Crystal record: HfPtNiAl (F-43m)

This crystal was derived from HfPdNiAl (F-43m) by replacing Pd by Pt.

The geometry is from r2SCAN (our DFT code, 500 eV cutoff) under symmetry constraints. Values from PBEsol (our DFT code) follow a separate relaxation.

Computing times, on virtual CPUs of a shared AMD EPYC server
Method | k-points | One run
r2SCAN (our DFT code) | 11×11×11 | 29 s on 1 CPU
PBEsol (our DFT code) | 11×11×11 | 21 s on 1 CPU
MS-PBEl (VASP) | 11×11×11 | not given
TPSS (VASP) | 11×11×11 | not given
HSE06 (our DFT code) | 9×9×9 | 51 s on 4 CPUs
RPA@r2SCAN (VASP) | n/a | not given
One run is the wall time to compute the 4-atom cell from scratch, at fixed geometry with those k-points, plus any analysis of its bands, orbitals and charges, which differs between methods. The RPA's time for a cell covers about twenty starts of its program, on the primitive cell and several k-meshes, which count as one run.

A machine-learned potential finds that this structure, once disturbed, distorts and gains at least 16 meV per atom. The properties listed below are for a state with no moment on Ni. The plasma energy is the unscreened one, from the bands' slopes on the Fermi surface, which was sampled on a fine grid of its own, and not on the k-mesh. It is not the plasmon's energy, which is shifted by transitions between bands. Among metals that have been measured, Drude fits to optical data mostly come within 10% of such values for simple and noble metals. They are up to about 40% lower for transition metals and their compounds, and lower still for strongly correlated ones. Spin-orbit coupling can matter with Hf and Pt: in tests on metals with 5d elements, it lowered the plasma energy by 5% typically and 17% at most. The product ρλ of resistivity and mean free path follows from the Fermi surface alone, which was sampled on a fine grid of its own, and not on the k-mesh. It assumes one mean free path λ for all electrons, and gives neither ρ nor λ by itself. The smaller it is, the less resistivity a thin film's or wire's surfaces add. As a guide to real films it is rough: among metals that have been measured, fits to resistivity against thickness match it for some, and are larger for most, at times tenfold. Spin-orbit coupling can matter with Hf and Pt: in tests on W and Pt, it raised ρλ by 10 to 25%.

The crystal is cubic (F-43m). Its primitive cell in extended XYZ format, in Å:
4
Lattice="0 3.1248 3.1248 3.1248 0 3.1248 3.1248 3.1248 0" pbc="T T T"
Al 3.125 3.125 3.125
Ni 4.687 4.687 4.687
Pt 1.562 1.562 1.562
Hf 0 0 0

At 0 K, the machine-learned potential SevenNet-l3i5 finds it unstable, with imaginary vibration at the zone centre (down to 75i cm⁻¹). The RPA's numerical error is about 5 meV per atom in a crystal with a clear gap and 15 in one without, or at times three times that, so it doesn't resolve smaller differences. Its formation energies count from magnetic elements whose own energies can be 0.1 to 0.2 eV per atom off. In RPA@r2SCAN (VASP), at the r2SCAN geometry, this crystal's formation energy from the elements is −0.830 eV/atom.

Method | Formation energy (eV/atom) | Volume per atom (Å³) | Drude plasma energy (mean over directions), in eV | Resistivity times mean free path, ρλ (mean over directions), in 10⁻¹⁶ Ω m²
r2SCAN | −0.865 | 15.26 | 4.82 | 10.5
PBEsol | −0.830 | 15.09 | 4.78 | 10.2

It has no band gap in r2SCAN, and the states at the Fermi level are mainly Ni d and Hf d. It has none in HSE06 either.